Relaxed structures: CuFeOSe

Films of CuFeOSe with (11-20) faces were cut to different thicknesses. Each has the bulk's composition, and bare surfaces. Indices refer to the conventional cell of the ordered crystal (P3m1). The in-plane lattice was held at the bulk's, and all atoms relaxed.

The (11-20) surface of CuFeOSe (P3m1), 3.5 Å film, spin-polarized, not the ground state, relaxed in PBE:
8
Lattice="5.9856 0 0 0 6.0288 0 0 0 14.74" pbc="T T F"
Se 0.841 3.265 5.851
Fe 2.849 3.266 7.047
O 3.856 1.758 7.37
Cu 5.858 1.759 7.37
O 3.856 4.773 7.37
Cu 5.858 4.773 7.37
Fe 2.849 0.251 7.693
Se 0.841 0.251 8.889

The (11-20) surface of CuFeOSe (P3m1), 5.2 Å film, spin-polarized, not the ground state, relaxed in PBE:
12
Lattice="5.9856 0 0 0 6.0288 0 0 0 16.48" pbc="T T F"
Se 1.021 2.942 5.958
Cu 5.525 4.532 6.738
O 3.684 5.03 6.73
Fe 3.101 3.337 7.049
Se 0.614 0.088 8.24
O 3.357 1.882 8.24
Cu 0.59 2.528 8.24
Fe 3 6.02 8.24
Fe 3.101 3.337 9.431
Cu 5.525 4.532 9.742
O 3.684 5.03 9.75
Se 1.021 2.942 10.522

The (11-20) surface of CuFeOSe (P3m1), 7.0 Å film, spin-polarized, not the ground state, relaxed in PBE:
16
Lattice="5.9856 0 0 0 6.0288 0 0 0 18.22" pbc="T T F"
Se 0.984 2.906 5.835
Cu 5.572 4.489 6.721
O 3.779 4.985 6.992
Fe 2.865 3.386 7.214
Cu 5.901 2.194 7.868
O 3.769 2.01 8.229
Se 0.775 6.014 8.21
Fe 3.163 0.14 8.391
Fe 3.163 3.155 9.829
Se 0.775 3 10.01
O 3.769 5.024 9.991
Cu 5.901 5.209 10.352
Fe 2.865 0.371 11.006
O 3.779 1.971 11.228
Cu 5.572 1.475 11.499
Se 0.984 5.921 12.385
